Relaxed structures: BaCa2Mg

In BaCa2Mg, every Ca atom was replaced by Na, Sc or Sr. Each began in the structure of BaCa2Mg, and the atoms and the lattice relaxed within its symmetry.

BaCa2Mg (Fm-3m), relaxed in PBEsol (our DFT code):
{"group": "Fm-3m", "cell": {"a": 8.386}, "sites": [["Ba", "4a", 0, 0, 0], ["Ca", "8c", 0.25, 0.25, 0.25], ["Mg", "4b", 0, 0, 0.5]]}

BaCa2Mg (Fm-3m), relaxed in LDA+SOC (VASP):
{"group": "Fm-3m", "cell": {"a": 8.205}, "sites": [["Ba", "4a", 0, 0, 0], ["Ca", "8c", 0.25, 0.25, 0.25], ["Mg", "4b", 0, 0, 0.5]]}

BaCa2Mg (Fm-3m), relaxed in vdW-DF3-opt2 (Quantum ESPRESSO):
{"group": "Fm-3m", "cell": {"a": 8.394}, "sites": [["Ba", "4a", 0, 0, 0], ["Ca", "8c", 0.25, 0.25, 0.25], ["Mg", "4b", 0, 0, 0.5]]}

BaCa2Mg (Fm-3m), relaxed in SCAN (VASP):
{"group": "Fm-3m", "cell": {"a": 8.502}, "sites": [["Ba", "4a", 0, 0, 0], ["Ca", "8c", 0.25, 0.25, 0.25], ["Mg", "4b", 0, 0, 0.5]]}

BaCa2Mg (Fm-3m), relaxed in HSE06 (our DFT code):
{"group": "Fm-3m", "cell": {"a": 8.612}, "sites": [["Ba", "4a", 0, 0, 0], ["Ca", "8c", 0.25, 0.25, 0.25], ["Mg", "4b", 0, 0, 0.5]]}

BaCa2Mg (Fm-3m), relaxed in rev-vdW-DF2 (CP2K):
{"group": "Fm-3m", "cell": {"a": 8.519}, "sites": [["Ba", "4a", 0, 0, 0], ["Ca", "8c", 0.25, 0.25, 0.25], ["Mg", "4b", 0, 0, 0.5]]}

BaNa2Mg (Fm-3m), relaxed in PBEsol (our DFT code):
{"group": "Fm-3m", "cell": {"a": 8.348}, "sites": [["Ba", "4a", 0, 0, 0], ["Mg", "4b", 0, 0, 0.5], ["Na", "8c", 0.25, 0.25, 0.25]]}

BaNa2Mg (Fm-3m), relaxed in LDA+SOC (VASP):
{"group": "Fm-3m", "cell": {"a": 8.172}, "sites": [["Ba", "4a", 0, 0, 0], ["Mg", "4b", 0, 0, 0.5], ["Na", "8c", 0.25, 0.25, 0.25]]}

BaNa2Mg (Fm-3m), relaxed in vdW-DF3-opt2 (Quantum ESPRESSO):
{"group": "Fm-3m", "cell": {"a": 8.366}, "sites": [["Ba", "4a", 0, 0, 0], ["Mg", "4b", 0, 0, 0.5], ["Na", "8c", 0.25, 0.25, 0.25]]}

BaNa2Mg (Fm-3m), relaxed in SCAN (VASP):
{"group": "Fm-3m", "cell": {"a": 8.426}, "sites": [["Ba", "4a", 0, 0, 0], ["Mg", "4b", 0, 0, 0.5], ["Na", "8c", 0.25, 0.25, 0.25]]}

BaNa2Mg (Fm-3m), relaxed in HSE06 (our DFT code):
{"group": "Fm-3m", "cell": {"a": 8.506}, "sites": [["Ba", "4a", 0, 0, 0], ["Mg", "4b", 0, 0, 0.5], ["Na", "8c", 0.25, 0.25, 0.25]]}

BaNa2Mg (Fm-3m), relaxed in rev-vdW-DF2 (CP2K):
{"group": "Fm-3m", "cell": {"a": 8.465}, "sites": [["Ba", "4a", 0, 0, 0], ["Mg", "4b", 0, 0, 0.5], ["Na", "8c", 0.25, 0.25, 0.25]]}

BaSc2Mg (Fm-3m), unstable to distortion according to a learned potential, relaxed in PBEsol (our DFT code):
{"group": "Fm-3m", "cell": {"a": 7.647}, "sites": [["Ba", "4a", 0, 0, 0], ["Mg", "4b", 0, 0, 0.5], ["Sc", "8c", 0.25, 0.25, 0.25]]}

BaSc2Mg (Fm-3m), unstable to distortion according to a learned potential, relaxed in LDA+SOC (VASP):
{"group": "Fm-3m", "cell": {"a": 7.508}, "sites": [["Ba", "4a", 0, 0, 0], ["Mg", "4b", 0, 0, 0.5], ["Sc", "8c", 0.25, 0.25, 0.25]]}

BaSc2Mg (Fm-3m), unstable to distortion according to a learned potential, relaxed in vdW-DF3-opt2 (Quantum ESPRESSO):
{"group": "Fm-3m", "cell": {"a": 7.685}, "sites": [["Ba", "4a", 0, 0, 0], ["Mg", "4b", 0, 0, 0.5], ["Sc", "8c", 0.25, 0.25, 0.25]]}

BaSc2Mg (Fm-3m), unstable to distortion according to a learned potential, relaxed in SCAN (VASP):
{"group": "Fm-3m", "cell": {"a": 7.747}, "sites": [["Ba", "4a", 0, 0, 0], ["Mg", "4b", 0, 0, 0.5], ["Sc", "8c", 0.25, 0.25, 0.25]]}

BaSc2Mg (Fm-3m), unstable to distortion according to a learned potential, relaxed in HSE06 (our DFT code):
{"group": "Fm-3m", "cell": {"a": 7.808}, "sites": [["Ba", "4a", 0, 0, 0], ["Mg", "4b", 0, 0, 0.5], ["Sc", "8c", 0.25, 0.25, 0.25]]}

BaSc2Mg (Fm-3m), unstable to distortion according to a learned potential, relaxed in rev-vdW-DF2 (CP2K):
{"group": "Fm-3m", "cell": {"a": 7.752}, "sites": [["Ba", "4a", 0, 0, 0], ["Mg", "4b", 0, 0, 0.5], ["Sc", "8c", 0.25, 0.25, 0.25]]}

BaSr2Mg (Fm-3m), relaxed in PBEsol (our DFT code):
{"group": "Fm-3m", "cell": {"a": 8.784}, "sites": [["Ba", "4a", 0, 0, 0], ["Mg", "4b", 0, 0, 0.5], ["Sr", "8c", 0.25, 0.25, 0.25]]}

BaSr2Mg (Fm-3m), relaxed in LDA+SOC (VASP):
{"group": "Fm-3m", "cell": {"a": 8.595}, "sites": [["Ba", "4a", 0, 0, 0], ["Mg", "4b", 0, 0, 0.5], ["Sr", "8c", 0.25, 0.25, 0.25]]}

BaSr2Mg (Fm-3m), relaxed in vdW-DF3-opt2 (Quantum ESPRESSO):
{"group": "Fm-3m", "cell": {"a": 8.795}, "sites": [["Ba", "4a", 0, 0, 0], ["Mg", "4b", 0, 0, 0.5], ["Sr", "8c", 0.25, 0.25, 0.25]]}

BaSr2Mg (Fm-3m), relaxed in SCAN (VASP):
{"group": "Fm-3m", "cell": {"a": 8.935}, "sites": [["Ba", "4a", 0, 0, 0], ["Mg", "4b", 0, 0, 0.5], ["Sr", "8c", 0.25, 0.25, 0.25]]}

BaSr2Mg (Fm-3m), relaxed in HSE06 (our DFT code):
{"group": "Fm-3m", "cell": {"a": 9.038}, "sites": [["Ba", "4a", 0, 0, 0], ["Mg", "4b", 0, 0, 0.5], ["Sr", "8c", 0.25, 0.25, 0.25]]}

BaSr2Mg (Fm-3m), relaxed in rev-vdW-DF2 (CP2K):
{"group": "Fm-3m", "cell": {"a": 8.947}, "sites": [["Ba", "4a", 0, 0, 0], ["Mg", "4b", 0, 0, 0.5], ["Sr", "8c", 0.25, 0.25, 0.25]]}

BaNa2Mg (Fm-3m), held on the lattice of BaCa2Mg, relaxed in r2SCAN (our DFT code):
{"group": "Fm-3m", "cell": {"a": 8.528}, "sites": [["Ba", "4a", 0, 0, 0], ["Mg", "4b", 0, 0, 0.5], ["Na", "8c", 0.25, 0.25, 0.25]]}

BaNa2Mg (Fm-3m), held on the lattice of BaCa2Mg, relaxed in PBEsol (our DFT code):
{"group": "Fm-3m", "cell": {"a": 8.386}, "sites": [["Ba", "4a", 0, 0, 0], ["Mg", "4b", 0, 0, 0.5], ["Na", "8c", 0.25, 0.25, 0.25]]}

BaNa2Mg (Fm-3m), held on the lattice of BaCa2Mg, relaxed in LDA+SOC (VASP):
{"group": "Fm-3m", "cell": {"a": 8.206}, "sites": [["Ba", "4a", 0, 0, 0], ["Mg", "4b", 0, 0, 0.5], ["Na", "8c", 0.25, 0.25, 0.25]]}

BaNa2Mg (Fm-3m), held on the lattice of BaCa2Mg, relaxed in vdW-DF3-opt2 (Quantum ESPRESSO):
{"group": "Fm-3m", "cell": {"a": 8.395}, "sites": [["Ba", "4a", 0, 0, 0], ["Mg", "4b", 0, 0, 0.5], ["Na", "8c", 0.25, 0.25, 0.25]]}

BaNa2Mg (Fm-3m), held on the lattice of BaCa2Mg, relaxed in SCAN (VASP):
{"group": "Fm-3m", "cell": {"a": 8.503}, "sites": [["Ba", "4a", 0, 0, 0], ["Mg", "4b", 0, 0, 0.5], ["Na", "8c", 0.25, 0.25, 0.25]]}

BaNa2Mg (Fm-3m), held on the lattice of BaCa2Mg, relaxed in HSE06 (our DFT code):
{"group": "Fm-3m", "cell": {"a": 8.612}, "sites": [["Ba", "4a", 0, 0, 0], ["Mg", "4b", 0, 0, 0.5], ["Na", "8c", 0.25, 0.25, 0.25]]}

BaNa2Mg (Fm-3m), held on the lattice of BaCa2Mg, relaxed in rev-vdW-DF2 (CP2K):
{"group": "Fm-3m", "cell": {"a": 8.519}, "sites": [["Ba", "4a", 0, 0, 0], ["Mg", "4b", 0, 0, 0.5], ["Na", "8c", 0.25, 0.25, 0.25]]}
